Crystal record: InAsP2Se6 (P21)

This crystal was built from TlSbP2S6 (P21) by replacing Sb by As, then replacing S by Se, then replacing Tl by In.

The geometry is from HSE06 (VASP, 450 eV cutoff) under symmetry constraints. Values from r2SCAN (VASP) and the machine-learned potential MACE-MPA-0 follow a separate relaxation.

Computing times, on virtual CPUs of a shared Intel Xeon server
Method | k-points | One run
HSE06 (VASP) | 2×2×2 | not given
r2SCAN (VASP) | 3×3×2 | not given
MS2 (GPAW) | 3×3×2 | 21 min on 8 CPUs
DD-r2SCANH (VASP) | 2×2×1 | not given
MACE-MPA-0 | n/a | under 1 s on 1 CPU
One run is the wall time to compute the 20-atom cell from scratch, at fixed geometry with those k-points, plus any analysis of its bands, orbitals and charges, which differs between methods. One run of DD-r2SCANH (VASP) leaves out the run for its permittivity. Semilocal runs correct the energies, forces and stresses of HSE06 (VASP) for a coarse k-mesh, and a single run's time leaves them out.

The formation energy's elemental references include orthorhombic P. The HSE06 k-mesh is coarse, which can put its gap about 0.1 eV off.

Monoclinic, P21 (No. 4), with a = 6.844 Å, b = 8.297 Å, c = 10.138 Å, β = 93.0°
P 2a (0.191, 0.311, 0.3278), 2a (0.295, 0.509, 0.1973)
Se 2a (0.920, 0.222, 0.2440), 2a (0.085, 0.698, 0.2219), 2a (0.171, 0.436, 0.5240), 2a (0.333, 0.411, 0.0073), 2a (0.403, 0.107, 0.3362), 2a (0.433, 0.071, 0.6835)
As 2a (0.642, 0.181, 0.5190)
In 2a (0.151, 0.012, 0.0146)

As has 3 Se at 2.44 to 2.48 Å.

Property | HSE06 | r2SCAN | MACE-MPA-0
Band gap (eV) | 1.68 | 1.07 | n/a
Formation energy (eV/atom) | −0.160 | −0.167 | −0.155
Volume per atom (Å³) | 28.74 | 27.59 | 30.11
Bulk modulus (GPa) | n/a | n/a | 7
Harmonic-mean electron mass (m_e) | n/a | 0.476 | n/a
Harmonic-mean hole mass (m_e) | n/a | 0.60 | n/a

In HSE06 the gap is indirect; the valence edge is mainly Se p and In s; the conduction edge is mainly Se p and As p. PBEsol in the program VASP disagrees on the band gap, giving 0.47 eV.

At 0 K, MACE-MPA-0 finds no imaginary vibration in a supercell of 80 atoms.